Relaxed structures: WMoO6

In WMoO6, one Mo atom in 4 was replaced by V, Nb or Ta. All runs used one cell of 32 atoms, in which the atoms and the lattice relaxed.

V substituting for Mo in WMoO6 (Amm2), 1 in 4, spin-polarized, relaxed in PBE (VASP):
{"group": "Fmm2", "cell": {"a": 11.034, "b": 14.918, "c": 11.132}, "sites": [["Mo", "4a", 0, 0, 0.2145], ["Mo", "8d", 0.2493, 0, 0.4642], ["O", "8c", 0, 0.1238, 0.7505], ["O", "8c", 0, 0.1247, 0.2508], ["O", "8d", 0.1193, 0, 0.6175], ["O", "8d", 0.1232, 0, 0.1156], ["O", "8d", 0.1265, 0, 0.3652], ["O", "8d", 0.1286, 0, 0.8671], ["O", "16e", 0.1241, 0.249, 0.8859], ["O", "16e", 0.1262, 0.2492, 0.1356], ["O", "16e", 0.2483, 0.1246, 0.5018], ["V", "4a", 0, 0, 0.7086], ["W", "8b", 0.25, 0.25, 0.0306], ["W", "8c", 0, 0.2464, 0.7803]]}

Nb substituting for Mo in WMoO6 (Amm2), 1 in 4, relaxed in PBE (VASP):
{"group": "Fmm2", "cell": {"a": 11.082, "b": 15.058, "c": 11.155}, "sites": [["Mo", "4a", 0, 0, 0.2128], ["Mo", "8d", 0.2447, 0, 0.4674], ["Nb", "4a", 0, 0, 0.7167], ["O", "8c", 0, 0.1235, 0.2499], ["O", "8c", 0, 0.1289, 0.7509], ["O", "8d", 0.1222, 0, 0.1151], ["O", "8d", 0.1264, 0, 0.3647], ["O", "8d", 0.1278, 0, 0.6134], ["O", "8d", 0.1297, 0, 0.8706], ["O", "16e", 0.1236, 0.2487, 0.3858], ["O", "16e", 0.1268, 0.2483, 0.1353], ["O", "16e", 0.2489, 0.1254, 0.4996], ["W", "8b", 0.25, 0.25, 0.0306], ["W", "8c", 0, 0.2491, 0.2813]]}

Ta substituting for Mo in WMoO6 (Amm2), 1 in 4, spin-polarized, relaxed in PBE (VASP):
{"group": "Fmm2", "cell": {"a": 11.064, "b": 15.086, "c": 11.124}, "sites": [["Mo", "4a", 0, 0, 0.2133], ["Mo", "8d", 0.2433, 0, 0.4692], ["O", "8c", 0, 0.1235, 0.2497], ["O", "8c", 0, 0.1289, 0.7511], ["O", "8d", 0.1223, 0, 0.1152], ["O", "8d", 0.126, 0, 0.3651], ["O", "8d", 0.1285, 0, 0.6134], ["O", "8d", 0.1297, 0, 0.8707], ["O", "16e", 0.1238, 0.2486, 0.3852], ["O", "16e", 0.1266, 0.2485, 0.1347], ["O", "16e", 0.2492, 0.1255, 0.4992], ["Ta", "4a", 0, 0, 0.7217], ["W", "8b", 0.25, 0.25, 0.0296], ["W", "8c", 0, 0.2487, 0.2803]]}
